EuBiO2Cl (Cmcm)

The starting structure is that of BaBiO2Br (Cmcm), with Ba replaced by Eu, and Br replaced by Cl.

Method
VASP relaxed the atoms and the lattice in PBE+U, with PBE PAW potentials (O, Cl, Eu, Bi), a 520 eV cutoff, Gaussian smearing of 0.05 eV, U = 6 eV on Eu f and 4×4×4 k-points along the computed cell's own vectors. The spins are collinear and spin–orbit coupling is left out, so no moment has an orbital part. An atom's moment is the part within a sphere round it, so the atoms' moments needn't add up to the cell's. In a test, a search of spin orders like the one below ended with antiparallel spins for three in four known antiferromagnets, and with parallel ones for seven in eight ferromagnets.

Computing times, on virtual CPUs of a shared server
Method | k-points | Work | Runs | Total CPU time
PBE+U (VASP) | 4×4×4 | 1 cell of 10 atoms, relaxed | 6 | 2.9 h
A total includes any relaxation, mostly from another method's geometry, and further runs for band edges, spin states, other properties or references, whose cells and meshes can differ.

The PBE+U formation energy is against the pure elements, each relaxed by the same method. It includes the fitted corrections of Wang et al. (2021) that the Materials Project uses: −0.687 eV for each O and −0.614 eV for each Cl. In a test on known compounds, such values lay typically 0.05 eV per atom from measured enthalpies, and over 0.18 in one case of ten. It doesn't show whether the crystal is stable against other compounds.

Structure
The crystal is orthorhombic, Cmcm (No. 63), with a = 5.780 Å, b = 12.665 Å, c = 5.665 Å. These and the sites are of the conventional cell, and the computed one has 10 atoms.

Element | Site | Position | Spin moment in PBE+U (μB)
O | 8e | 0.2359, 0, 0 | −0.02
Cl | 4c | 0, 0.7435, 1/4 | −0.01
Eu | 4c | 0, 0.3918, 1/4 | 6.73
Bi | 4c | 0, 0.0822, 1/4 | 0.00

Results
Property | Method and value
Net spin moment of the 10-atom cell | PBE+U gives 14.00 μB
Formation energy | PBE+U gives −2.407 eV/atom
Volume | PBE+U gives 20.73 Å³ per atom

In PBE+U the state given has parallel spins, and a gap at the computed k-points. Its spins started with sizes of 7 μB on Eu. The crystal was first relaxed from a start with parallel spins, and two other patterns of signs were then tried at that geometry. The first state is the one given. The nearest other had antiparallel spins that cancel, and lay within 1 meV per atom of Eu of it, above or below. So small a difference leaves the true order open. The relaxation kept the symmetry of the atoms and their starting spins. Any distortions of under 0.02 Å were then averaged out.